Relaxed structures: AgMg3

Films of AgMg3 with (0001) faces were cut to different thicknesses. Each has the bulk's composition, and bare surfaces. The in-plane lattice was held at the bulk's, and all atoms relaxed.

The (0001) surface of AgMg3 (P63/mmc), 4.9 Å film, relaxed in PBEsol (VASP):
8
Lattice="6.1151 0 0 -3.0575 5.2958 0 0 0 15.435" pbc="T T F"
Mg 1.543 0.891 6.455
Mg 4.572 0.891 6.455
Mg 3.058 3.514 6.455
Ag 0 3.531 6.685
Ag 3.058 1.765 8.75
Mg 0 1.782 8.98
Mg -1.514 4.405 8.98
Mg 1.514 4.405 8.98

The (0001) surface of AgMg3 (P63/mmc), 7.3 Å film, relaxed in PBEsol (VASP):
12
Lattice="6.1151 0 0 -3.0575 5.2958 0 0 0 17.8699" pbc="T T F"
Mg 1.548 0.894 6.363
Mg 4.567 0.894 6.363
Mg 3.058 3.508 6.363
Ag 0 3.531 6.63
Mg 0 1.787 8.935
Ag 3.058 1.765 8.935
Mg -1.51 4.402 8.935
Mg 1.51 4.402 8.935
Ag 0 3.531 11.24
Mg 1.548 0.894 11.507
Mg 4.567 0.894 11.507
Mg 3.058 3.508 11.507

The (0001) surface of AgMg3 (P63/mmc), 9.7 Å film, relaxed in PBEsol (VASP):
16
Lattice="6.1151 0 0 -3.0575 5.2958 0 0 0 20.3049" pbc="T T F"
Mg 1.55 0.895 6.399
Mg 4.565 0.895 6.399
Mg 3.058 3.506 6.399
Ag 0 3.531 6.648
Mg 0 1.8 8.914
Mg -1.499 4.396 8.914
Mg 1.499 4.396 8.914
Ag 3.058 1.765 8.964
Ag 0 3.531 11.341
Mg 1.558 0.9 11.391
Mg 4.557 0.9 11.391
Mg 3.058 3.496 11.391
Ag 3.058 1.765 13.657
Mg 0 1.79 13.905
Mg -1.507 4.401 13.905
Mg 1.507 4.401 13.905

The (0001) surface of AgMg3 (P63/mmc), 12.2 Å film, relaxed in PBEsol (VASP):
20
Lattice="6.1151 0 0 -3.0575 5.2958 0 0 0 22.7398" pbc="T T F"
Mg 1.549 0.894 6.383
Mg 4.566 0.894 6.383
Mg 3.058 3.507 6.383
Ag 0 3.531 6.637
Mg 0 1.803 8.905
Ag 3.058 1.765 8.921
Mg -1.496 4.394 8.905
Mg 1.496 4.394 8.905
Mg 1.566 0.904 11.37
Mg 4.549 0.904 11.37
Ag 0 3.531 11.37
Mg 3.058 3.487 11.37
Mg 0 1.803 13.835
Ag 3.058 1.765 13.819
Mg -1.496 4.394 13.835
Mg 1.496 4.394 13.835
Ag 0 3.531 16.103
Mg 1.549 0.894 16.357
Mg 4.566 0.894 16.357
Mg 3.058 3.507 16.357
